Relaxed structures: TiNbMoCo

In TiNbMoCo, one Co atom in 8 was replaced by Ni or Cu. All runs used one cell of 32 atoms, in which the atoms and the lattice relaxed.

TiNbMoCo (F-43m), spin-polarized, relaxed in PBEsol:
{"group": "F-43m", "cell": {"a": 6.143}, "sites": [["Co", "4c", 0.25, 0.25, 0.25], ["Mo", "4d", 0.25, 0.25, 0.75], ["Nb", "4b", 0, 0, 0.5], ["Ti", "4a", 0, 0, 0]]}

Ni substituting for Co in TiNbMoCo (F-43m), 1 in 8, spin-polarized, relaxed in PBEsol:
{"group": "F-43m", "cell": {"a": 12.295}, "sites": [["Co", "4b", 0, 0, 0.5], ["Co", "24g", 0, 0.25, 0.25], ["Mo", "4c", 0.25, 0.25, 0.25], ["Mo", "4d", 0.25, 0.25, 0.75], ["Mo", "24f", 0, 0, 0.2497], ["Nb", "16e", 0.1249, 0.1249, 0.3751], ["Nb", "16e", 0.1257, 0.1257, 0.8743], ["Ni", "4a", 0, 0, 0], ["Ti", "16e", 0.1248, 0.1248, 0.6248], ["Ti", "16e", 0.1254, 0.1254, 0.1254]]}

Cu substituting for Co in TiNbMoCo (F-43m), 1 in 8, spin-polarized, relaxed in PBEsol:
{"group": "F-43m", "cell": {"a": 12.31}, "sites": [["Co", "4b", 0, 0, 0.5], ["Co", "24g", 0, 0.25, 0.25], ["Cu", "4a", 0, 0, 0], ["Mo", "4c", 0.25, 0.25, 0.25], ["Mo", "4d", 0.25, 0.25, 0.75], ["Mo", "24f", 0, 0, 0.2498], ["Nb", "16e", 0.1249, 0.1249, 0.3751], ["Nb", "16e", 0.1263, 0.1263, 0.8737], ["Ti", "16e", 0.1245, 0.1245, 0.6245], ["Ti", "16e", 0.1257, 0.1257, 0.1257]]}
